Computed properties of Ag2TaNbO6 (C2/c)

This crystal was derived from Li2TaNbO6 (C2; itself made from LiNbO3 by substitution) by rearranging the Nb and Ta atoms into a pattern of space group C2/c, then replacing Li by Ag.

How was it computed?
The geometry is from PBE (VASP, 520 eV cutoff) under symmetry constraints. Single-point runs followed with the hybrid HSE06@PBE (GPAW). Values from the machine-learned potential MACE-MPA-0 follow a separate relaxation.

Computing times, on virtual CPUs of a shared server
Method | k-points | One run
PBE (VASP) | 5×5×2 | not given
HSE06@PBE (GPAW) | 3×3×1 | 3.5 min on 6 CPUs
MACE-MPA-0 | n/a | under 1 s on 1 CPU
One run is the wall time to compute the 20-atom cell from scratch, at fixed geometry with those k-points, plus any analysis of its bands, orbitals and charges, which differs between methods.

An atom moved by 1.1 Å as the cell relaxed, so its bonds may not be those that it was built with. The cell's proportions changed by 51% as it relaxed.

What does the calculation predict?
Property | Method and value
Band gap (eV) | PBE gives 2.21, HSE06@PBE gives 3.90
Formation energy (eV/atom) | PBE gives −1.959, MACE-MPA-0 gives −2.047
Volume per atom (Å³) | PBE gives 14.64, MACE-MPA-0 gives 14.94
Harmonic-mean electron mass (m_e) | PBE gives 0.785

In PBE the gap is direct; the valence edge is mainly Ag d and O p. mBJ in the program VASP has no result, as it failed a test of convergence.

What is known of its stability?
At 0 K, MACE-MPA-0 finds it unstable, with imaginary vibration at the zone centre (down to 33i cm⁻¹).

Where are the atoms?
{"space_group": "C2/c (No. 15)", "abc_angstrom": [5.331, 9.516, 11.805], "angles": [90, 102.13, 90], "sites": [["Ag", "8f", 0.394, 0.1233, 0.047], ["O", "8f", 0.0884, 0.1027, 0.1599], ["O", "8f", 0.1534, 0.4036, 0.149], ["O", "8f", 0.3441, 0.3019, 0.3459], ["Nb", "4e", 0, 0.2645, 0.25], ["Ta", "4e", 0, 0.0622, 0.75]]}